Relaxed structures: MgSiO3

Biaxial strain was applied to MgSiO3 in the (0001) plane. Positive strain is tensile. Indices refer to the conventional cell of the ordered crystal (R-3). The atoms and the rest of the lattice relaxed, so that the only stress is the imposed one.

MgSiO3 (R-3), -3% biaxial strain in the (0001) plane, relaxed in r2SCAN (VASP):
{"group": "R-3", "cell": {"a": 4.589, "c": 13.721}, "sites": [["Mg", "6c", 0, 0, 0.3564], ["O", "18f", 0.0107, 0.3766, 0.4266], ["Si", "6c", 0, 0, 0.1583]]}

MgSiO3 (R-3), -3% biaxial strain in the (0001) plane, relaxed in PBE (ABINIT):
{"group": "R-3", "cell": {"a": 4.636, "c": 13.891}, "sites": [["Mg", "6c", 0, 0, 0.358], ["O", "18f", 0.0106, 0.378, 0.4269], ["Si", "6c", 0, 0, 0.1588]]}

MgSiO3 (R-3), -1.5% biaxial strain in the (0001) plane, relaxed in r2SCAN (VASP):
{"group": "R-3", "cell": {"a": 4.66, "c": 13.626}, "sites": [["Mg", "6c", 0, 0, 0.3579], ["O", "18f", 0.0111, 0.3787, 0.4264], ["Si", "6c", 0, 0, 0.1579]]}

MgSiO3 (R-3), -1.5% biaxial strain in the (0001) plane, relaxed in PBE (ABINIT):
{"group": "R-3", "cell": {"a": 4.707, "c": 13.801}, "sites": [["Mg", "6c", 0, 0, 0.3595], ["O", "18f", 0.011, 0.631, 0.4267], ["Si", "6c", 0, 0, 0.1584]]}

MgSiO3 (R-3), +1.5% biaxial strain in the (0001) plane, relaxed in r2SCAN (VASP):
{"group": "R-3", "cell": {"a": 4.801, "c": 13.448}, "sites": [["Mg", "6c", 0, 0, 0.3605], ["O", "18f", 0.0119, 0.6301, 0.4261], ["Si", "6c", 0, 0, 0.1572]]}

MgSiO3 (R-3), +1.5% biaxial strain in the (0001) plane, relaxed in PBE (ABINIT):
{"group": "R-3", "cell": {"a": 4.851, "c": 13.634}, "sites": [["Mg", "6c", 0, 0, 0.362], ["O", "18f", 0.0118, 0.3829, 0.4264], ["Si", "6c", 0, 0, 0.1577]]}

MgSiO3 (R-3), +3% biaxial strain in the (0001) plane, relaxed in r2SCAN (VASP):
{"group": "R-3", "cell": {"a": 4.872, "c": 13.367}, "sites": [["Mg", "6c", 0, 0, 0.3617], ["O", "18f", 0.0123, 0.3831, 0.4259], ["Si", "6c", 0, 0, 0.1568]]}

MgSiO3 (R-3), +3% biaxial strain in the (0001) plane, relaxed in PBE (ABINIT):
{"group": "R-3", "cell": {"a": 4.922, "c": 13.557}, "sites": [["Mg", "6c", 0, 0, 0.3631], ["O", "18f", 0.0123, 0.6283, 0.4263], ["Si", "6c", 0, 0, 0.1574]]}

MgSiO3 (R-3), +3% biaxial strain in the (0001) plane, other dimensions held, relaxed in r2SCAN (VASP):
{"group": "R-3", "cell": {"a": 4.872, "c": 13.534}, "sites": [["Mg", "6c", 0, 0, 0.3617], ["O", "18f", 0.0122, 0.3831, 0.4264], ["Si", "6c", 0, 0, 0.1573]]}

MgSiO3 (R-3), +3% biaxial strain in the (0001) plane, other dimensions held, relaxed in PBE (ABINIT):
{"group": "R-3", "cell": {"a": 4.922, "c": 13.715}, "sites": [["Mg", "6c", 0, 0, 0.3633], ["O", "18f", 0.0121, 0.6281, 0.4268], ["Si", "6c", 0, 0, 0.1579]]}
